Relaxed structures: SrPtAs

One point defect at a time was put into SrPtAs: Sr vacancy; Pt vacancy. The perfect cell has 24 atoms. Its lattice was held, and the atoms relaxed.

SrPtAs (P63/mmc), relaxed in r2SCAN (VASP):
{"group": "P6_3/mmc", "cell": {"a": 4.264, "c": 9.038}, "sites": [["As", "2c", "1/3", "2/3", 0.25], ["Pt", "2d", "1/3", "2/3", 0.75], ["Sr", "2a", 0, 0, 0]]}

A neutral Sr vacancy in SrPtAs (P63/mmc), 24-atom cell, relaxed in r2SCAN (VASP):
{"group": "P-3m1", "cell": {"a": 8.528, "c": 9.038}, "sites": [["As", "2d", "1/3", "2/3", 0.2549], ["As", "6i", 0.1659, 0.3318, 0.7485], ["Pt", "2d", "1/3", "2/3", 0.7496], ["Pt", "6i", 0.1662, 0.3324, 0.2461], ["Sr", "1a", 0, 0, 0], ["Sr", "3e", 0, 0.5, 0], ["Sr", "3f", 0, 0.5, 0.5]]}

A neutral Sr vacancy in SrPtAs (P63/mmc), 24-atom cell, relaxed in PBE (VASP):
{"group": "P-3m1", "cell": {"a": 8.602, "c": 9.078}, "sites": [["As", "2d", "1/3", "2/3", 0.2548], ["As", "6i", 0.1657, 0.3315, 0.7482], ["Pt", "2d", "1/3", "2/3", 0.7494], ["Pt", "6i", 0.1664, 0.3328, 0.2457], ["Sr", "1a", 0, 0, 0], ["Sr", "3e", 0, 0.5, 0], ["Sr", "3f", 0, 0.5, 0.5]]}

A neutral Pt vacancy in SrPtAs (P63/mmc), 24-atom cell, relaxed in r2SCAN (VASP):
{"group": "P-6m2", "cell": {"a": 8.528, "c": 9.038}, "sites": [["As", "1b", 0, 0, 0.5], ["As", "1e", "2/3", "1/3", 0], ["As", "3j", 0.1712, 0.3425, 0], ["As", "3k", 0.5002, 0.0004, 0.5], ["Pt", "1f", "2/3", "1/3", 0.5], ["Pt", "3j", 0.5013, 0.0026, 0], ["Pt", "3k", 0.1664, 0.3329, 0.5], ["Sr", "2h", "1/3", "2/3", 0.249], ["Sr", "6n", 0.3328, 0.1664, 0.2471]]}

A neutral Pt vacancy in SrPtAs (P63/mmc), 24-atom cell, relaxed in PBE (VASP):
{"group": "P-6m2", "cell": {"a": 8.602, "c": 9.078}, "sites": [["As", "1c", "1/3", "2/3", 0], ["As", "1f", "2/3", "1/3", 0.5], ["As", "3j", 0.3261, 0.163, 0], ["As", "3k", 0.1668, 0.3337, 0.5], ["Pt", "1d", "1/3", "2/3", 0.5], ["Pt", "3j", 0.168, 0.3359, 0], ["Pt", "3k", 0.3338, 0.1669, 0.5], ["Sr", "2g", 0, 0, 0.2478], ["Sr", "6n", 0.5004, 0.0007, 0.2465]]}
